Relaxed structures: PbCo2F6

One point defect at a time was put into PbCo2F6: F vacancy; Co interstitial; O interstitial. The perfect cell has 27 atoms. Its lattice was held, and the atoms relaxed.

A neutral F vacancy in PbCo2F6 (P-31m), 27-atom cell, spin-polarized, relaxed in r2SCAN (VASP):
26
Lattice="-2.6881 4.656 5.2138 -2.6881 -4.656 5.2138 5.3762 0 5.2138" pbc="T T T"
F -1.695 -3.047 3.632
F -1.695 3.047 3.632
F 0.918 -1.472 3.718
F 0.918 1.472 3.718
F 3.644 0 4.028
Pb -0.198 0 5.302
F -1 -2.152 6.675
F -3.167 0 6.66
F 1.786 0 6.734
F -1 2.152 6.675
Co -2.62 -1.636 7.816
Co 2.591 -1.607 7.773
Co -2.62 1.636 7.816
Co 2.591 1.607 7.773
Co -0.014 -3.521 7.862
Co -0.014 3.521 7.862
F -1.774 0 8.799
F 0.903 -1.791 8.859
F 3.293 0 8.872
F 0.903 1.791 8.859
Pb 0.171 0 10.366
Pb -5.147 0 10.571
F 1.66 -3.01 11.939
F 1.66 3.01 11.939
F -1.015 -1.507 11.977
F -1.015 1.507 11.977

A neutral F vacancy in PbCo2F6 (P-31m), 27-atom cell, spin-polarized, relaxed in PBEsol (Quantum ESPRESSO):
26
Lattice="-2.6039 4.5101 5.4292 -2.6039 -4.5101 5.4292 5.2078 0 5.4292" pbc="T T T"
F -1.65 -2.933 3.846
F 0.886 -1.436 3.848
F 0.886 1.436 3.848
F -1.65 2.933 3.846
F 3.525 0 4.188
Pb -0.132 0 5.512
F -3.175 0 6.889
F -0.981 -2.086 6.964
F 1.779 0 7.03
F -0.981 2.086 6.964
Co -2.615 -1.591 8.094
Co 2.575 -1.545 8.127
Co 2.575 1.545 8.127
Co -2.615 1.591 8.094
Co -0.013 -3.394 8.202
Co -0.013 3.394 8.202
F -1.793 0 9.104
F 0.915 -1.672 9.238
F 3.302 0 9.244
F 0.915 1.672 9.238
Pb 0.096 0 10.763
Pb -4.96 0 10.992
F 1.591 -2.921 12.364
F 1.591 2.921 12.364
F -0.967 -1.466 12.538
F -0.967 1.466 12.538

A neutral Co interstitial in PbCo2F6 (P-31m), 27-atom cell, spin-polarized, relaxed in r2SCAN (VASP):
{"group": "R3", "cell": {"a": 9.312, "c": 15.642}, "sites": [["Co", "3a", 0, 0, 0.1669], ["Co", "3a", 0, 0, 0.4931], ["Co", "3a", 0, 0, 0.8338], ["Co", "3a", 0, 0, 0.9856], ["Co", "9b", 0.0021, 0.6881, 0.1653], ["F", "9b", 0.0761, 0.8649, 0.5659], ["F", "9b", 0.1009, 0.8901, 0.2396], ["F", "9b", 0.1083, 0.2234, 0.9086], ["F", "9b", 0.1833, 0.7206, 0.4277], ["F", "9b", 0.1957, 0.1191, 0.0779], ["F", "9b", 0.2197, 0.1068, 0.4287], ["Pb", "9b", 0.038, 0.3566, 0.3359]]}

A neutral Co interstitial in PbCo2F6 (P-31m), 27-atom cell, spin-polarized, relaxed in PBEsol (Quantum ESPRESSO):
{"group": "R3", "cell": {"a": 9.02, "c": 16.288}, "sites": [["Co", "3a", 0, 0, 0.1742], ["Co", "3a", 0, 0, 0.3185], ["Co", "3a", 0, 0, 0.4944], ["Co", "3a", 0, 0, 0.8298], ["Co", "9b", 0.0092, 0.6973, 0.4982], ["F", "9b", 0.0569, 0.8519, 0.9072], ["F", "9b", 0.0951, 0.2032, 0.5685], ["F", "9b", 0.1056, 0.2239, 0.2464], ["F", "9b", 0.1846, 0.7237, 0.7696], ["F", "9b", 0.1961, 0.1134, 0.4088], ["F", "9b", 0.2107, 0.446, 0.4298], ["Pb", "9b", 0.049, 0.3617, 0.668]]}

A neutral O interstitial in PbCo2F6 (P-31m), 27-atom cell, spin-polarized, relaxed in r2SCAN (VASP):
28
Lattice="-2.6881 4.656 5.2138 -2.6881 -4.656 5.2138 5.3762 0 5.2138" pbc="T T T"
F 0.847 -1.467 3.523
F -1.824 -2.765 3.584
F 3.307 0.197 3.584
F -1.412 2.446 4.826
Pb -2.579 4.466 5.046
Pb -0.26 0.45 5.115
F -3.191 0.285 6.45
F 1.349 2.906 6.45
O 1.622 -2.81 6.635
F -1.03 -1.533 6.637
F 1.842 0.125 6.637
F -0.852 1.475 7.258
Co 0.06 -2.913 7.636
Co 2.493 -1.508 7.636
Co -2.77 -1.396 7.638
Co 2.594 1.701 7.638
Co -2.777 1.677 7.825
Co -0.064 3.244 7.825
F -1.668 -2.828 8.658
F 3.283 0.031 8.658
F 0.862 -1.494 8.842
F -2.281 0.045 8.972
F 1.101 1.998 8.972
Pb -0.1 0.174 10.484
F 1.689 -2.925 11.9
F -3.413 0.127 11.855
F 1.596 3.019 11.855
F 0.606 -1.05 13.137

A neutral O interstitial in PbCo2F6 (P-31m), 27-atom cell, spin-polarized, relaxed in PBEsol (Quantum ESPRESSO):
28
Lattice="-2.6039 4.5101 5.4292 -2.6039 -4.5101 5.4292 5.2078 0 5.4292" pbc="T T T"
F -1.733 -2.69 3.707
F 3.196 0.156 3.707
Pb -0.242 0.42 5.222
F -1.372 2.377 5.237
Pb -2.51 4.347 5.307
F -3.185 0.248 6.663
F 1.378 2.883 6.663
O 1.581 -2.739 6.843
F -1.005 -1.468 6.978
F 1.773 0.136 6.978
F -0.781 1.352 7.527
Co -2.696 -1.285 7.921
Co 2.46 1.692 7.921
Co 0.111 -2.816 7.965
Co 2.383 -1.504 7.965
Co -2.68 1.549 8.082
Co -0.002 3.096 8.082
F -1.717 -2.732 8.981
F 3.225 0.121 8.981
F -1.713 2.967 9.124
F 0.86 -1.49 9.26
F -2.222 0.029 9.345
F 1.085 1.939 9.345
Pb -0.141 0.244 10.801
F 1.565 -2.71 12.317
F -3.354 0.093 12.395
F 1.597 2.951 12.395
F 0.596 -1.033 13.883
